Tetragonal Sc5SiSe4 from first principles

The starting structure is a calculated one from the Alexandria database (agm006131392).

Method
Structure relaxed by r2SCAN in our DFT code. Also run on that structure: the hybrid HSE06 (our DFT code). Relaxed separately: PBEsol (our DFT code) and the machine-learned potential PET-OMAD-S.

Computing times, on virtual CPUs of a shared AMD EPYC server
Method | k-points | One run
r2SCAN (our DFT code) | 7×7×7 | 76 s on 1 CPU
r2SCAN (VASP) | 7×7×7 | not given
PBEsol (our DFT code) | 7×7×7 | 48 s on 1 CPU
r2SCAN (our DFT code, second run) | 7×7×7 | 51 s on 1 CPU
HSE06 (our DFT code) | 7×7×7 | 83 s on 12 CPUs
HSEsol (our DFT code) | 7×7×7 | 51 s on 12 CPUs
PET-OMAD-S | n/a | under 1 s on 1 CPU
One run is the wall time to compute the 10-atom cell from scratch, at fixed geometry with those k-points, plus any analysis of its bands, orbitals and charges, which differs between methods.

HSE06 tends to make a metal's bands too wide and its moments too large, so a GGA is often nearer to measurement. The density of states is a broadened average over interpolated bands, and can be 20% or more from the value at the Fermi level itself.

Structure
Tetragonal, I4/m (No. 87), with a = 8.668 Å, c = 5.451 Å
Si 2b (0, 0, 1/2)
Sc 2a (0, 0, 0), 8h (0.215, 0.405, 0)
Se 8h (0.303, 0.097, 0)

Properties
Property | r2SCAN | HSE06 | PBEsol | PET-OMAD-S
Formation energy (eV/atom) | −1.687 | n/a | −1.546 | −1.564
Volume per atom (Å³) | 20.48 | n/a | 19.70 | 19.71
Bulk modulus (GPa) | n/a | n/a | 87 | 82
Density of states at E_F (states/eV per atom) | 0.49 | 0.40 | 0.47 | n/a
Shear modulus (GPa) | n/a | n/a | 51 | 47
Debye temperature from elasticity (K) | n/a | n/a | 401 | 382
Highest phonon at Γ (cm⁻¹) | n/a | n/a | 364 | 369

It has no band gap in r2SCAN, and the states at the Fermi level are mainly Sc d. It has none in HSE06 or HSEsol either.

Stability
At 0 K, PBEsol finds no imaginary vibration at the zone centre.